Relaxed structures: Mo3SSe3Te2

Biaxial strain was applied to a sheet of Mo3SSe3Te2 in its plane. Positive strain is tensile. Only the atoms relaxed in the strained cells.

A sheet of Mo3SSe3Te2, -0.5% biaxial strain in its plane, relaxed in PBEsol (VASP):
9
Lattice="8.7083 -0.0053 0 -0.6261 3.2477 0 0 0 16.6599" pbc="T T F"
Te 3.729 0.719 6.49
Se 0.589 1.798 6.626
Se 6.252 2.889 6.675
Mo 1.783 0.344 8.316
Mo 7.488 1.444 8.327
Mo 4.407 2.534 8.35
S 0.598 1.8 9.815
Se 6.28 2.895 10.001
Te 3.687 0.711 10.198

A sheet of Mo3SSe3Te2, +0.5% biaxial strain in its plane, relaxed in PBEsol (VASP):
9
Lattice="8.7958 -0.0054 0 -0.6324 3.2803 0 0 0 16.6599" pbc="T T F"
Te 3.765 0.726 6.508
Se 0.594 1.816 6.635
Se 6.317 2.919 6.686
Mo 1.793 0.346 8.316
Mo 7.566 1.459 8.326
Mo 4.456 2.56 8.35
S 0.602 1.817 9.806
Se 6.346 2.925 9.989
Te 3.724 0.718 10.181

A sheet of Mo3SSe3Te2, +1% biaxial strain in its plane, relaxed in PBEsol (VASP):
9
Lattice="8.8396 -0.0054 0 -0.6356 3.2966 0 0 0 16.6599" pbc="T T F"
Te 3.783 0.729 6.516
Se 0.596 1.824 6.64
Se 6.35 2.934 6.691
Mo 1.798 0.347 8.316
Mo 7.605 1.466 8.326
Mo 4.481 2.574 8.35
S 0.604 1.826 9.802
Se 6.378 2.939 9.984
Te 3.743 0.722 10.172
